Relaxed structures: PbO

In PbO, a fraction x of the Pb atoms was replaced by Sr. Every composition used one cell of 8 atoms with 4 of these sites, and the atoms and the lattice relaxed.

PbO (Pbcm), relaxed in LDA (VASP):
{"group": "Pbcm", "cell": {"a": 5.797, "b": 5.374, "c": 4.643}, "sites": [["O", "4d", 0.1404, 0.5864, 0.25], ["Pb", "4d", 0.2363, 0.5051, 0.75]]}

PbO (Pbcm), relaxed in SCAN+rVV10 (VASP):
{"group": "Pbcm", "cell": {"a": 5.838, "b": 5.507, "c": 4.718}, "sites": [["O", "4d", 0.137, 0.592, 0.25], ["Pb", "4d", 0.2337, 0.5101, 0.75]]}

SrPbO2 (Pmc21), relaxed in LDA (VASP):
{"group": "Pmc2_1", "cell": {"a": 5.003, "b": 5.256, "c": 5.086}, "sites": [["O", "2a", 0, 0.1708, 0.54], ["O", "2b", 0.5, 0.2488, 0.9829], ["Pb", "2a", 0, 0.255, 0.9883], ["Sr", "2b", 0.5, 0.2432, 0.4888]]}

SrPbO2 (Pmc21), relaxed in SCAN+rVV10 (VASP):
{"group": "Pmc2_1", "cell": {"a": 5.052, "b": 5.334, "c": 5.183}, "sites": [["O", "2a", 0, 0.1597, 0.553], ["O", "2b", 0.5, 0.2475, 0.9789], ["Pb", "2a", 0, 0.2541, 0.9823], ["Sr", "2b", 0.5, 0.2435, 0.4858]]}

SrO (Fm-3m), relaxed in SCAN+rVV10 (VASP):
{"group": "Fm-3m", "cell": {"a": 5.149}, "sites": [["O", "4a", 0, 0, 0], ["Sr", "4b", 0, 0, 0.5]]}
